Relaxed structures: Ga7AlP4As4

The amount of Ge in Ga7AlP4As4 was varied, by putting it in place of one As atom (site 4 of 4) in cells of 64 and 16 atoms. In each cell the atoms and the lattice relaxed.

Ga7AlP4As4 (P3m1), relaxed in PBEsol (our DFT code):
{"group": "P3m1", "cell": {"a": 3.912, "c": 25.797}, "sites": [["Al", "1a", 0, 0, 0.3775], ["As", "1a", 0, 0, 0.2156], ["As", "1c", "2/3", "1/3", 0.3438], ["As", "1c", "2/3", "1/3", 0.5944], ["As", "1c", "2/3", "1/3", 0.8442], ["Ga", "1a", 0, 0, 0.1204], ["Ga", "1a", 0, 0, 0.628], ["Ga", "1a", 0, 0, 0.8778], ["Ga", "1c", "2/3", "1/3", 0.249], ["Ga", "1c", "2/3", "1/3", 0.4993], ["Ga", "1c", "2/3", "1/3", 0.7491], ["Ga", "1c", "2/3", "1/3", 0.9991], ["P", "1a", 0, 0, 0.4696], ["P", "1a", 0, 0, 0.7196], ["P", "1a", 0, 0, 0.9694], ["P", "1c", "2/3", "1/3", 0.091]]}

Ga7AlP4As4 (P3m1), relaxed in PBEsol+D3 (GPAW):
{"group": "P3m1", "cell": {"a": 3.915, "c": 25.848}, "sites": [["Al", "1a", 0, 0, 0.3775], ["As", "1a", 0, 0, 0.2159], ["As", "1c", "2/3", "1/3", 0.3442], ["As", "1c", "2/3", "1/3", 0.5939], ["As", "1c", "2/3", "1/3", 0.844], ["Ga", "1a", 0, 0, 0.121], ["Ga", "1a", 0, 0, 0.6276], ["Ga", "1a", 0, 0, 0.8776], ["Ga", "1c", "2/3", "1/3", 0.2495], ["Ga", "1c", "2/3", "1/3", 0.4991], ["Ga", "1c", "2/3", "1/3", 0.7491], ["Ga", "1c", "2/3", "1/3", 0.9993], ["P", "1a", 0, 0, 0.4691], ["P", "1a", 0, 0, 0.7194], ["P", "1a", 0, 0, 0.9694], ["P", "1c", "2/3", "1/3", 0.0913]]}

Ge substituting for As (site 4 of 4) in Ga7AlP4As4 (P3m1), 6.25% Ge, relaxed in r2SCAN (our DFT code):
{"group": "P3m1", "cell": {"a": 7.829, "c": 25.923}, "sites": [["Al", "1c", "2/3", "1/3", 0.3771], ["Al", "3d", 0.1666, 0.3333, 0.3773], ["As", "1a", 0, 0, 0.3439], ["As", "1a", 0, 0, 0.594], ["As", "1c", "2/3", "1/3", 0.2162], ["As", "3d", 0.0002, 0.5001, 0.3439], ["As", "3d", 0.002, 0.501, 0.8439], ["As", "3d", 0.1667, 0.3333, 0.216], ["As", "3d", 0.5003, 0.0005, 0.5937], ["Ga", "1a", 0, 0, 0.2494], ["Ga", "1a", 0, 0, 0.4993], ["Ga", "1a", 0, 0, 0.7494], ["Ga", "1a", 0, 0, 0.9996], ["Ga", "1c", "2/3", "1/3", 0.1215], ["Ga", "1c", "2/3", "1/3", 0.6277], ["Ga", "1c", "2/3", "1/3", 0.8776], ["Ga", "3d", 0.0002, 0.5001, 0.2494], ["Ga", "3d", 0.0013, 0.5007, 0.7485], ["Ga", "3d", 0.1644, 0.3288, 0.879], ["Ga", "3d", 0.1666, 0.3332, 0.1211], ["Ga", "3d", 0.1672, 0.3343, 0.6273], ["Ga", "3d", 0.5001, 0.0003, 0.4989], ["Ga", "3d", 0.5003, 0.0005, 0], ["Ge", "1a", 0, 0, 0.8424], ["P", "1a", 0, 0, 0.0914], ["P", "1c", "2/3", "1/3", 0.4689], ["P", "1c", "2/3", "1/3", 0.7194], ["P", "1c", "2/3", "1/3", 0.9693], ["P", "3d", 0.1666, 0.3331, 0.7185], ["P", "3d", 0.1666, 0.3332, 0.4691], ["P", "3d", 0.1673, 0.3347, 0.97], ["P", "3d", 0.5002, 0.0005, 0.0916]]}

Ge substituting for As (site 4 of 4) in Ga7AlP4As4 (P3m1), 6.25% Ge, relaxed in PBEsol (our DFT code):
{"group": "P3m1", "cell": {"a": 7.813, "c": 25.869}, "sites": [["Al", "1c", "2/3", "1/3", 0.3773], ["Al", "3d", 0.1666, 0.3332, 0.3775], ["As", "1a", 0, 0, 0.3437], ["As", "1a", 0, 0, 0.5942], ["As", "1c", "2/3", "1/3", 0.2161], ["As", "3d", 0.0003, 0.5001, 0.3438], ["As", "3d", 0.0024, 0.5012, 0.844], ["As", "3d", 0.1666, 0.3333, 0.2157], ["As", "3d", 0.5003, 0.0007, 0.5937], ["Ga", "1a", 0, 0, 0.2492], ["Ga", "1a", 0, 0, 0.4994], ["Ga", "1a", 0, 0, 0.7492], ["Ga", "1a", 0, 0, 0.9995], ["Ga", "1c", "2/3", "1/3", 0.1213], ["Ga", "1c", "2/3", "1/3", 0.628], ["Ga", "1c", "2/3", "1/3", 0.8776], ["Ga", "3d", 0.0003, 0.5001, 0.2493], ["Ga", "3d", 0.0014, 0.5007, 0.7486], ["Ga", "3d", 0.1642, 0.3284, 0.8791], ["Ga", "3d", 0.1666, 0.3332, 0.1208], ["Ga", "3d", 0.1673, 0.3345, 0.6274], ["Ga", "3d", 0.5002, 0.0004, 0.4989], ["Ga", "3d", 0.5003, 0.0007, 0.9999], ["Ge", "1a", 0, 0, 0.8423], ["P", "1a", 0, 0, 0.0912], ["P", "1c", "2/3", "1/3", 0.4691], ["P", "1c", "2/3", "1/3", 0.7196], ["P", "1c", "2/3", "1/3", 0.9693], ["P", "3d", 0.1666, 0.3332, 0.7186], ["P", "3d", 0.1666, 0.3332, 0.4694], ["P", "3d", 0.1674, 0.3347, 0.9701], ["P", "3d", 0.5003, 0.0006, 0.0915]]}

Ge substituting for As (site 4 of 4) in Ga7AlP4As4 (P3m1), 6.25% Ge, relaxed in PBEsol+D3 (GPAW):
{"group": "P3m1", "cell": {"a": 7.818, "c": 25.92}, "sites": [["Al", "1c", "2/3", "1/3", 0.3772], ["Al", "3d", 0.1666, 0.3332, 0.3775], ["As", "1a", 0, 0, 0.3441], ["As", "1a", 0, 0, 0.5937], ["As", "1c", "2/3", "1/3", 0.2164], ["As", "3d", 0.0003, 0.5001, 0.3441], ["As", "3d", 0.0026, 0.5013, 0.8438], ["As", "3d", 0.1666, 0.3333, 0.216], ["As", "3d", 0.5004, 0.0008, 0.5932], ["Ga", "1a", 0, 0, 0.2497], ["Ga", "1a", 0, 0, 0.4992], ["Ga", "1a", 0, 0, 0.7492], ["Ga", "1a", 0, 0, 0.9998], ["Ga", "1c", "2/3", "1/3", 0.1218], ["Ga", "1c", "2/3", "1/3", 0.6277], ["Ga", "1c", "2/3", "1/3", 0.8773], ["Ga", "3d", 0.0003, 0.5002, 0.2498], ["Ga", "3d", 0.0014, 0.5007, 0.7487], ["Ga", "3d", 0.1639, 0.3278, 0.8789], ["Ga", "3d", 0.1666, 0.3332, 0.1214], ["Ga", "3d", 0.1673, 0.3346, 0.6271], ["Ga", "3d", 0.5002, 0.0004, 0.4987], ["Ga", "3d", 0.5004, 0.0008, 0.0001], ["Ge", "1a", 0, 0, 0.842], ["P", "1a", 0, 0, 0.0915], ["P", "1c", "2/3", "1/3", 0.4685], ["P", "1c", "2/3", "1/3", 0.7194], ["P", "1c", "2/3", "1/3", 0.9692], ["P", "3d", 0.1666, 0.3331, 0.4689], ["P", "3d", 0.1666, 0.3332, 0.7183], ["P", "3d", 0.1673, 0.3346, 0.9701], ["P", "3d", 0.5003, 0.0006, 0.0917]]}

Ge substituting for As (site 4 of 4) in Ga7AlP4As4 (P3m1), 25% Ge, relaxed in r2SCAN (our DFT code):
16
Lattice="3.9006 0 0 -1.9503 3.378 0 0 0 26.14" pbc="T T T"
Ga 1.95 1.126 0.062
P 1.95 1.126 2.436
Ga 0 0 3.21
As 0 0 5.667
Ga 1.95 1.126 6.539
As 1.95 1.126 8.985
Al 0 0 9.86
P 0 0 12.237
Ga 1.95 1.126 13.02
As 1.95 1.126 15.472
Ga 0 0 16.359
P 0 0 18.717
Ga 1.95 1.126 19.517
Ge 1.95 1.126 21.976
Ga 0 0 23.064
P 0 0 25.412

Ge substituting for As (site 4 of 4) in Ga7AlP4As4 (P3m1), 25% Ge, relaxed in PBEsol (our DFT code):
16
Lattice="3.8912 0 0 -1.9456 3.3699 0 0 0 26.099" pbc="T T T"
Ga 1.946 1.123 0.059
P 1.946 1.123 2.429
Ga 0 0 3.198
As 0 0 5.651
Ga 1.946 1.123 6.526
As 1.946 1.123 8.967
Al 0 0 9.851
P 0 0 12.224
Ga 1.946 1.123 13.001
As 1.946 1.123 15.449
Ga 0 0 16.341
P 0 0 18.692
Ga 1.946 1.123 19.487
Ge 1.946 1.123 21.94
Ga 0 0 23.028
P 0 0 25.373

Ge substituting for As (site 4 of 4) in Ga7AlP4As4 (P3m1), 25% Ge, relaxed in PBEsol+D3 (GPAW):
16
Lattice="3.8929 0 0 -1.9464 3.3713 0 0 0 26.1523" pbc="T T T"
Ga 1.946 1.124 0.063
P 1.946 1.124 2.439
Ga 0 0 3.218
As 0 0 5.669
Ga 1.946 1.124 6.552
As 1.946 1.124 8.994
Al 0 0 9.871
P 0 0 12.234
Ga 1.946 1.124 13.024
As 1.946 1.124 15.469
Ga 0 0 16.366
P 0 0 18.726
Ga 1.946 1.124 19.531
Ge 1.946 1.124 21.982
Ga 0 0 23.068
P 0 0 25.422
